Crystal record: Ag2CdSiSeTe3 (P1)

Ag2CdSiSeTe3 was built from Ag2CdSiSTe3 (Cm) by rearranging the Ag and Cd atoms into a pattern of space group P1, then replacing S by Se.

Method
VASP relaxed the cell in HSE06, with PBE PAW potentials (Si, Se, Ag, Cd, Te_GW), a 450 eV cutoff, Gaussian smearing of 0.02 eV, 25% exact exchange screened at 0.2 1/Å, and energies, forces and stresses corrected to twice the k-points along each axis by r2SCAN's change. A copy was also relaxed with r2SCAN (VASP).

Computing times, on virtual CPUs of a shared Intel Xeon server
Method | k-points | One run
HSE06 (VASP) | 2×2×2 | 6.3 min on 12 CPUs
r2SCAN (VASP) | 4×4×3 | 4.3 min on 8 CPUs
TASK (VASP) | 4×4×3 | 4.6 min on 4 CPUs
PBE0 (VASP) | 2×2×2 | 2.9 min on 16 CPUs
One run is the wall time to compute the 16-atom cell from scratch, at fixed geometry with those k-points, plus any analysis of its bands, orbitals and charges, which differs between methods. Semilocal runs correct the energies, forces and stresses of HSE06 (VASP) for a coarse k-mesh, and a single run's time leaves them out.

Spin-orbit coupling is left out of the properties listed below, though the crystal holds Te. The HSE06 k-mesh is coarse, which can put its gap about 0.05 eV off.

Properties
Property | Method and value
Band gap (eV) | HSE06 gives 0.94, r2SCAN gives 0.48
Formation energy (eV/atom) | HSE06 gives −0.317, r2SCAN gives −0.264
Volume per atom (Å³) | HSE06 gives 30.20, r2SCAN gives 30.01

In HSE06 the valence edge is mainly Te p. PBE0 typically makes a semiconductor's gap 0.5 eV too wide. The hybrid PBE0 in the program VASP disagrees on the band gap, giving 1.58 eV. PBEsol in the program VASP disagrees on the band gap, giving 0.17 eV.

Stability
At 0 K, the machine-learned potential PET-OMAD-S finds no imaginary vibration at the zone centre.

Structure
The crystal is triclinic (P1). Its primitive cell in POSCAR format:
Ag2CdSiSeTe3
1.0
-0.1048 -4.44 -6.1632
-0.0938 4.4478 -6.169
8.8181 0.0107 -0.0142
Si Se Ag Cd Te
2 2 4 2 6
Direct
0.7644 0.7543 0.7738
0.2639 0.2751 0.2729
0.8723 0.8727 0.9893
0.3726 0.3721 0.4863
0.2636 0.7356 0.5102
0.77 0.246 0.0036
0.7367 0.2734 0.5079
0.2582 0.2677 0.7539
0.2496 0.7626 0.0038
0.766 0.7575 0.2666
0.8813 0.8887 0.5473
0.3865 0.3749 0.0352
0.9145 0.3647 0.2611
0.414 0.8779 0.756
0.3667 0.9193 0.2668
0.8731 0.4106 0.759